Cs2RbKCl2F2 (P2/m)

This crystal was modelled from Cs2RbTlF4 (P2/m) by replacing Tl by K, then replacing 50% of the F by Cl in an ordered pattern.

How was it computed?
Structure relaxed by r2SCAN in our DFT code. Also run on that structure: the hybrid HSE06 (our DFT code) and PBEsol+SOC (GPAW). Relaxed separately: PBEsol (our DFT code).

Computing times, on virtual CPUs of a shared AMD EPYC server
Method | k-points | One run
r2SCAN (our DFT code) | 4×7×4 | 73 s on 1 CPU
PBEsol (our DFT code) | 4×7×4 | 49 s on 1 CPU
PBEsol+SOC (GPAW) | 4×7×4 | not given
r2SCAN+D3(BJ) (our DFT code) | 4×7×4 | 37 s on 1 CPU
DD-RSH-CAM (VASP) | 2×4×2 | not given
HSE06 (our DFT code) | 2×4×2 | 55 s on 1 CPU
HSE06+BSE (VASP) | 3×5×3 | not given
One run is the wall time to compute the 8-atom cell from scratch, at fixed geometry with those k-points, plus any analysis of its bands, orbitals and charges, which differs between methods. One run of DD-RSH-CAM (VASP) leaves out the run for its permittivity. The time of a method with +BSE in its name includes its semilocal bands and screening, but not the run whose gap it borrows.

A machine-learned potential finds that this structure, once disturbed, distorts and gains at least 39 meV per atom.

Where are the atoms?
The crystal is monoclinic (P2/m). Its primitive cell in extended XYZ format, in Å:
8
Lattice="7.7432 0 0.0807 0 4.5478 0 -2.498 0 7.3793" pbc="T T T"
Cl 0.138 0 5.347
Cl 5.107 0 2.113
F 1.317 2.274 1.887
F 3.928 2.274 5.573
Rb -1.249 2.274 3.69
Cs 0 0 0
Cs 3.872 2.274 0.04
K 2.623 0 3.73

Rb has 4 Cl at 3.14 and 2 F at 3.14 Å; K has 2 Cl at 2.96 and 4 F at 3.21 Å.

What is known of its stability?
At 0 K, r2SCAN finds it unstable, with imaginary vibration at the zone centre (down to 86i cm⁻¹).

What does the calculation predict?
Property | r2SCAN | HSE06 | PBEsol | PBEsol+SOC
Band gap (eV) | 5.37 | 6.51 | 4.75 | 4.62
Formation energy (eV/atom) | −2.436 | n/a | −2.236 | n/a
Volume per atom (Å³) | 32.60 | n/a | 31.61 | n/a
Harmonic-mean electron mass (m_e) | 0.467 | n/a | 0.450 | n/a
Long-wavelength refractive index | 1.48 | n/a | 1.52 | n/a

In r2SCAN the gap is nearly direct; the valence edge is mainly F p. The hybrid DD-RSH-CAM in the program VASP disagrees on the band gap, giving 9.29 eV. Excitons were added by the Bethe-Salpeter equation (HSE06+BSE, in VASP), on PBEsol bands moved rigidly to the gap of HSE06. In tests, such excitons' binding energies lay up to 35% above those of published calculations. The ions are held still. In a polar crystal their screening weakens the real binding, at times severalfold if it is well under 1 eV. The equation's k-mesh and limited bands can put its refractive index 5% off, or 10% near the absorption edge. HSE06's gap is often 1 to 3 eV too narrow in a wide-gap crystal, and about 1 eV in a thin film, which puts the excitons too low by as much, and an index up to 15% too high. In HSE06+BSE, the lowest direct exciton's binding energy is 1.45 eV, the lowest bright exciton's energy is 5.07 eV and the mean refractive index at 589 nm is 1.62. The binding energy counts from the smallest direct gap, and that exciton is bright.